Cubic Sr6SnGeNF from first principles

Sr6SnGeNF was built from Ca6Pb2NF (Fm-3m) by replacing 50% of the Pb by Sn in an ordered pattern, then replacing Ca by Sr, then replacing Pb by Ge.

Method
HSE06: hybrid DFT (our DFT code), gave the structure
r2SCAN: meta-GGA DFT (our DFT code), relaxed for itself
SevenNet-0+D3(BJ): machine-learned potential, relaxed for itself

Computing times, on virtual CPUs of a shared AMD EPYC server
Method | k-points | One run
HSE06 (our DFT code) | 5×5×5 | 50 s on 4 CPUs
r2SCAN (our DFT code) | 5×5×5 | 55 s on 1 CPU
MS2 (VASP) | 5×5×5 | not given
r2SCAN0 (our DFT code) | 2×2×2 | 57 s on 1 CPU
G0W0@r2SCAN (VASP) | 2×2×2 | not given
evGW0@r2SCAN (VASP) | 2×2×2 | not given
SevenNet-0+D3(BJ) | n/a | under 1 s on 1 CPU
One run is the wall time to compute the 10-atom cell from scratch, at fixed geometry with those k-points, plus any analysis of its bands, orbitals and charges, which differs between methods. Semilocal runs correct the energies, forces and stresses of r2SCAN0 (our DFT code) for a coarse k-mesh, and a single run's time leaves them out.

A machine-learned potential finds that this structure, once disturbed, distorts and gains at least 13 meV per atom.

Properties
Band gap (eV): HSE06 gives 0.37, r2SCAN gives 0.22
Formation energy (eV/atom): HSE06 gives −1.152, r2SCAN gives −1.277, SevenNet-0+D3(BJ) gives −1.179
Volume per atom (Å³): HSE06 gives 27.73, r2SCAN gives 27.60, SevenNet-0+D3(BJ) gives 27.32
Bulk modulus (GPa): SevenNet-0+D3(BJ) gives 33
Shear modulus (GPa): SevenNet-0+D3(BJ) gives 17

The self-consistent evGW0@r2SCAN in the program VASP gives a band gap of 0.43 eV. r2SCAN0 typically makes a semiconductor's gap 0.7 eV too wide. The hybrid r2SCAN0 in our DFT code disagrees on the band gap, giving 1.14 eV. SG4 in the program VASP disagrees on the shear modulus, giving 33 GPa.

Stability
At 0 K, HSE06 finds it unstable, with imaginary vibration at the zone centre (down to 37i cm⁻¹).

Structure
The crystal is cubic, F-43m (No. 216), with a = 10.351 Å. Its sites are N 4a (0, 0, 0); F 4b (0, 0, 1/2); Sr 24f (0, 0, 0.2418); Sn 4d (1/4, 1/4, 3/4); Ge 4c (1/4, 1/4, 1/4).